Relaxed structures: Ge3Se4O2

Biaxial strain was applied to Ge3Se4O2 in the (010) plane. Positive strain is tensile. Indices refer to the conventional cell of the ordered crystal (P1). The atoms and the rest of the lattice relaxed, so that the only stress is the imposed one.

Ge3Se4O2 (P1), relaxed in r2SCAN (our DFT code):
9
Lattice="-5.9469 0.0082 -0.0249 2.9857 0.4918 -5.2032 0.2598 -6.7506 0.0078" pbc="T T T"
Ge 0.181 -1.598 -5.074
O -0.775 -0.205 -4.532
Se -3.302 -5.803 -3.804
Se 1.634 -2.141 -3.253
Ge -1.194 -6.449 -2.951
O -0.286 -5.043 -2.375
Ge 1.352 -4.345 -2.418
Se -1.147 -1.579 -1.51
Se -4.023 -4.099 -0.158

Ge3Se4O2 (P1), relaxed in LDA (SIESTA):
9
Lattice="-5.8723 -0.0454 0.0176 2.9892 0.5047 -5.0426 0.1959 -6.6587 -0.0038" pbc="T T T"
Se -1.168 -3.562 -4.979
Ge 0.207 -1.59 -4.985
O -0.635 -0.061 -4.511
Se -3.349 -5.832 -3.745
Se 1.663 -2.046 -3.078
Ge -1.374 0.256 -2.896
Ge 1.279 -4.309 -2.289
O -0.412 -4.947 -2.194
Se -0.98 -1.697 -1.524

Ge3Se4O2 (P1), -2.4% biaxial strain in the (010) plane, relaxed in r2SCAN (our DFT code):
9
Lattice="-5.8041 0.0084 0.029 2.9627 0.4678 -5.3304 0.2537 -6.5891 -0.0086" pbc="T T T"
Ge 0.244 -1.574 -5.163
O -0.784 -0.242 -4.609
Se -3.229 -5.63 -3.907
Se 1.645 -2.037 -3.287
Ge -1.417 0.263 -3.015
O -0.293 -4.898 -2.454
Ge 1.355 -4.238 -2.478
Se -1.066 -1.542 -1.486
Se -3.843 -4.086 -0.172

Ge3Se4O2 (P1), -2.4% biaxial strain in the (010) plane, relaxed in PBEsol (our DFT code):
9
Lattice="-5.7588 0.0002 0.0599 2.969 0.4626 -5.2764 0.2425 -6.5249 -0.0159" pbc="T T T"
Ge 0.284 -1.561 -5.129
O -0.753 -0.197 -4.621
Se -3.229 -5.615 -3.879
Se 1.65 -1.956 -3.192
Ge -1.378 0.234 -2.993
O -0.324 -4.836 -2.392
Ge 1.348 -4.196 -2.434
Se -0.978 -1.587 -1.487
Se -3.841 -4.072 -0.08

Ge3Se4O2 (P1), -2.4% biaxial strain in the (010) plane, relaxed in LDA (SIESTA):
9
Lattice="-5.7318 -0.0436 0.0795 2.9764 0.4777 -5.2141 0.1916 -6.4988 -0.0236" pbc="T T T"
Ge 0.289 -1.566 -5.101
O -0.678 -0.123 -4.614
Se -3.273 -5.645 -3.87
Se 1.675 -1.948 -3.14
Ge -1.338 0.215 -2.966
Ge 1.293 -4.202 -2.379
O -0.41 -4.796 -2.323
Se -0.898 -1.641 -1.483
Se -3.94 -4.075 0.029

Ge3Se4O2 (P1), -1.2% biaxial strain in the (010) plane, relaxed in r2SCAN (our DFT code):
9
Lattice="-5.8756 0.0084 0.0003 2.9722 0.4799 -5.2644 0.2569 -6.6701 -0.0004" pbc="T T T"
Ge 0.211 -1.586 -5.118
O -0.778 -0.22 -4.57
Se -3.266 -5.72 -3.854
Se 1.641 -2.089 -3.271
Ge -1.179 -6.388 -2.987
O -0.291 -4.971 -2.412
Ge 1.352 -4.291 -2.447
Se -1.107 -1.563 -1.501
Se -3.94 -4.089 -0.164

Ge3Se4O2 (P1), -1.2% biaxial strain in the (010) plane, relaxed in PBEsol (our DFT code):
9
Lattice="-5.8295 0.0001 0.0263 2.9729 0.4743 -5.201 0.2456 -6.6051 -0.008" pbc="T T T"
Ge 0.245 -1.575 -5.08
O -0.736 -0.166 -4.58
Se -3.269 -5.711 -3.822
Se 1.647 -2.009 -3.173
Ge -1.397 0.252 -2.963
Ge 1.34 -4.25 -2.398
O -0.326 -4.911 -2.341
Se -1.017 -1.614 -1.507
Se -3.958 -4.064 -0.069

Ge3Se4O2 (P1), -1.2% biaxial strain in the (010) plane, relaxed in LDA (SIESTA):
9
Lattice="-5.8021 -0.0444 0.0411 2.9758 0.4917 -5.1172 0.1939 -6.5787 -0.0129" pbc="T T T"
Se -1.096 -3.566 -5.067
Ge 0.241 -1.579 -5.039
O -0.647 -0.081 -4.558
Se -3.313 -5.746 -3.803
Se 1.67 -2.002 -3.11
Ge -1.357 0.236 -2.93
Ge 1.28 -4.256 -2.326
O -0.416 -4.874 -2.246
Se -0.939 -1.675 -1.511

Ge3Se4O2 (P1), +1.2% biaxial strain in the (010) plane, relaxed in r2SCAN (our DFT code):
9
Lattice="-6.0186 0.0085 -0.048 3.0027 0.5022 -5.1467 0.2632 -6.8322 0.015" pbc="T T T"
Ge 0.154 -1.612 -5.033
O -0.775 -0.196 -4.497
Se -3.334 -5.882 -3.758
Se 1.628 -2.193 -3.237
Ge -1.207 -6.513 -2.918
Ge 1.355 -4.401 -2.391
O -0.277 -5.117 -2.345
Se -1.187 -1.59 -1.516
Se -4.101 -4.111 -0.154

Ge3Se4O2 (P1), +1.2% biaxial strain in the (010) plane, relaxed in PBEsol (our DFT code):
9
Lattice="-5.9711 -0.0001 -0.0217 3.0016 0.497 -5.0779 0.2515 -6.7656 0.0077" pbc="T T T"
Ge 0.185 -1.601 -4.989
O -0.729 -0.139 -4.503
Se -3.338 -5.876 -3.724
Se 1.635 -2.109 -3.13
Ge -1.182 -6.475 -2.901
O -0.314 -5.055 -2.269
Ge 1.342 -4.359 -2.34
Se -1.1 -1.643 -1.524
Se -4.118 -4.085 -0.058

Ge3Se4O2 (P1), +1.2% biaxial strain in the (010) plane, relaxed in LDA (SIESTA):
9
Lattice="-5.9429 -0.0456 -0.0025 3.007 0.5177 -4.9795 0.1986 -6.7386 0.0064" pbc="T T T"
Se -1.212 -3.57 -4.909
Ge 0.179 -1.601 -4.934
O -0.634 -0.052 -4.469
Se -3.383 -5.911 -3.694
Se 1.655 -2.089 -3.048
Ge -1.195 -6.461 -2.859
Ge 1.282 -4.361 -2.259
O -0.406 -5.015 -2.154
Se -1.022 -1.709 -1.529

Ge3Se4O2 (P1), +2.4% biaxial strain in the (010) plane, relaxed in r2SCAN (our DFT code):
9
Lattice="-6.09 0.0086 -0.0683 3.0209 0.5128 -5.0945 0.2664 -6.9132 0.0216" pbc="T T T"
Ge 0.127 -1.625 -4.994
O -0.779 -0.192 -4.462
Se -3.365 -5.957 -3.715
Se 1.62 -2.245 -3.223
Ge -1.22 -6.576 -2.887
Ge 1.359 -4.457 -2.367
O -0.267 -5.191 -2.319
Se -1.226 -1.598 -1.517
Se -4.173 -4.127 -0.152

Ge3Se4O2 (P1), +2.4% biaxial strain in the (010) plane, relaxed in PBEsol (our DFT code):
9
Lattice="-6.0419 -0.0001 -0.0412 3.0196 0.5079 -5.026 0.2545 -6.8458 0.0145" pbc="T T T"
Ge 0.157 -1.615 -4.948
O -0.732 -0.135 -4.468
Se -3.369 -5.95 -3.682
Se 1.626 -2.16 -3.112
Ge -1.197 -6.536 -2.869
Ge 1.347 -4.415 -2.317
O -0.304 -5.125 -2.243
Se -1.141 -1.65 -1.525
Se -4.183 -4.104 -0.057

Ge3Se4O2 (P1), +2.4% biaxial strain in the (010) plane, relaxed in LDA (SIESTA):
9
Lattice="-6.0133 -0.0462 -0.0206 3.0254 0.5301 -4.9221 0.2009 -6.8185 0.015" pbc="T T T"
Ge 0.152 -1.613 -4.887
Se -1.259 -3.578 -4.846
O -0.635 -0.047 -4.43
Se -3.416 -5.987 -3.647
Se 1.646 -2.135 -3.022
Ge -1.211 -6.521 -2.823
Ge 1.286 -4.416 -2.231
O -0.399 -5.082 -2.123
Se -1.061 -1.717 -1.53

Ge3Se4O2 (P1), +2.4% biaxial strain in the (010) plane, other dimensions held, relaxed in r2SCAN (our DFT code):
9
Lattice="-6.0898 0.0086 -0.0256 3.0579 0.5032 -5.2031 0.2663 -6.9132 0.0078" pbc="T T T"
Ge 0.159 -1.626 -5.077
O -0.777 -0.225 -4.512
Se -3.336 -5.947 -3.762
Se 1.623 -2.238 -3.278
Ge -1.194 -6.594 -2.944
O -0.23 -5.207 -2.397
Ge 1.391 -4.462 -2.437
Se -1.221 -1.584 -1.5
Se -4.153 -4.133 -0.171

Ge3Se4O2 (P1), +2.4% biaxial strain in the (010) plane, other dimensions held, relaxed in PBEsol (our DFT code):
9
Lattice="-6.0419 -0.0001 0.0004 3.0564 0.4977 -5.1356 0.2545 -6.8459 0" pbc="T T T"
Ge 0.194 -1.614 -5.031
O -0.737 -0.17 -4.52
Se -3.345 -5.943 -3.73
Se 1.625 -2.153 -3.165
Ge -1.173 -6.553 -2.926
Ge 1.377 -4.42 -2.388
O -0.27 -5.137 -2.326
Se -1.137 -1.634 -1.508
Se -4.147 -4.117 -0.082

Ge3Se4O2 (P1), +2.4% biaxial strain in the (010) plane, other dimensions held, relaxed in LDA (SIESTA):
9
Lattice="-6.0134 -0.0462 0.017 3.0598 0.5172 -5.0418 0.2009 -6.8185 -0.0033" pbc="T T T"
Se -1.185 -3.608 -5
Ge 0.19 -1.615 -4.979
O -0.643 -0.082 -4.494
Se -3.393 -5.981 -3.705
Se 1.642 -2.129 -3.081
Ge -1.187 -6.541 -2.892
Ge 1.314 -4.421 -2.309
O -0.368 -5.092 -2.22
Se -1.059 -1.705 -1.52
